Relaxed structures: LaScC

In LaScC, every Sc atom was replaced by Ti, Zr or Hf. Each began in the structure of LaScC, and the atoms and the lattice relaxed within its symmetry.

LaScC (Pmmn), relaxed in SG4 (VASP):
{"group": "Pmmn", "origin": 2, "cell": {"a": 3.493, "b": 4.587, "c": 8.352}, "sites": [["C", "2b", 0.25, 0.75, 0.3918], ["La", "2a", 0.25, 0.25, 0.8202], ["Sc", "2a", 0.25, 0.25, 0.4266]]}

LaScC (Pmmn), relaxed in optB88-vdW (VASP):
{"group": "Pmmn", "origin": 2, "cell": {"a": 3.55, "b": 4.61, "c": 8.369}, "sites": [["C", "2b", 0.25, 0.75, 0.3942], ["La", "2a", 0.25, 0.25, 0.8226], ["Sc", "2a", 0.25, 0.25, 0.427]]}

LaTiC (Pmmn), relaxed in PBEsol (our DFT code):
{"group": "Pmmn", "origin": 2, "cell": {"a": 3.353, "b": 4.219, "c": 8.477}, "sites": [["C", "2b", 0.25, 0.75, 0.4062], ["La", "2a", 0.25, 0.25, 0.8134], ["Ti", "2a", 0.25, 0.25, 0.438]]}

LaTiC (Pmmn), relaxed in SG4 (VASP):
{"group": "Pmmn", "origin": 2, "cell": {"a": 3.352, "b": 4.219, "c": 8.502}, "sites": [["C", "2b", 0.25, 0.75, 0.406], ["La", "2a", 0.25, 0.25, 0.8119], ["Ti", "2a", 0.25, 0.25, 0.438]]}

LaTiC (Pmmn), relaxed in optB88-vdW (VASP):
{"group": "Pmmn", "origin": 2, "cell": {"a": 3.408, "b": 4.253, "c": 8.517}, "sites": [["C", "2b", 0.25, 0.75, 0.4074], ["La", "2a", 0.25, 0.25, 0.8155], ["Ti", "2a", 0.25, 0.25, 0.4382]]}

LaZrC (Pmmn), relaxed in PBEsol (our DFT code):
{"group": "Pmmn", "origin": 2, "cell": {"a": 3.476, "b": 4.635, "c": 7.981}, "sites": [["C", "2b", 0.25, 0.75, 0.3975], ["La", "2a", 0.25, 0.25, 0.8336], ["Zr", "2a", 0.25, 0.25, 0.4166]]}

LaZrC (Pmmn), relaxed in SG4 (VASP):
{"group": "Pmmn", "origin": 2, "cell": {"a": 3.475, "b": 4.634, "c": 8.014}, "sites": [["C", "2b", 0.25, 0.75, 0.3973], ["La", "2a", 0.25, 0.25, 0.8318], ["Zr", "2a", 0.25, 0.25, 0.4169]]}

LaZrC (Pmmn), relaxed in optB88-vdW (VASP):
{"group": "Pmmn", "origin": 2, "cell": {"a": 3.53, "b": 4.681, "c": 8.003}, "sites": [["C", "2b", 0.25, 0.75, 0.3988], ["La", "2a", 0.25, 0.25, 0.8362], ["Zr", "2a", 0.25, 0.25, 0.4162]]}

LaHfC (Pmmn), relaxed in PBEsol (our DFT code):
{"group": "Pmmn", "origin": 2, "cell": {"a": 3.456, "b": 4.57, "c": 7.921}, "sites": [["C", "2b", 0.25, 0.75, 0.3998], ["Hf", "2a", 0.25, 0.25, 0.4175], ["La", "2a", 0.25, 0.25, 0.8366]]}

LaHfC (Pmmn), relaxed in SG4 (VASP):
{"group": "Pmmn", "origin": 2, "cell": {"a": 3.453, "b": 4.567, "c": 7.974}, "sites": [["C", "2b", 0.25, 0.75, 0.3998], ["Hf", "2a", 0.25, 0.25, 0.4181], ["La", "2a", 0.25, 0.25, 0.8336]]}

LaHfC (Pmmn), relaxed in optB88-vdW (VASP):
{"group": "Pmmn", "origin": 2, "cell": {"a": 3.507, "b": 4.614, "c": 7.947}, "sites": [["C", "2b", 0.25, 0.75, 0.4022], ["Hf", "2a", 0.25, 0.25, 0.4172], ["La", "2a", 0.25, 0.25, 0.8392]]}

LaTiC (Pmmn), held on the lattice of LaScC, relaxed in r2SCAN (our DFT code):
{"group": "Pmmn", "origin": 2, "cell": {"a": 3.562, "b": 4.623, "c": 8.505}, "sites": [["C", "2b", 0.25, 0.75, 0.4151], ["La", "2a", 0.25, 0.25, 0.8085], ["Ti", "2a", 0.25, 0.25, 0.4413]]}

LaTiC (Pmmn), held on the lattice of LaScC, relaxed in PBEsol (our DFT code):
{"group": "Pmmn", "origin": 2, "cell": {"a": 3.491, "b": 4.58, "c": 8.329}, "sites": [["C", "2b", 0.25, 0.75, 0.4124], ["La", "2a", 0.25, 0.25, 0.8112], ["Ti", "2a", 0.25, 0.25, 0.4386]]}

LaTiC (Pmmn), held on the lattice of LaScC, relaxed in SG4 (VASP):
{"group": "Pmmn", "origin": 2, "cell": {"a": 3.493, "b": 4.587, "c": 8.352}, "sites": [["C", "2b", 0.25, 0.75, 0.4122], ["La", "2a", 0.25, 0.25, 0.8096], ["Ti", "2a", 0.25, 0.25, 0.4383]]}

LaTiC (Pmmn), held on the lattice of LaScC, relaxed in optB88-vdW (VASP):
{"group": "Pmmn", "origin": 2, "cell": {"a": 3.55, "b": 4.61, "c": 8.372}, "sites": [["C", "2b", 0.25, 0.75, 0.4138], ["La", "2a", 0.25, 0.25, 0.8136], ["Ti", "2a", 0.25, 0.25, 0.4389]]}
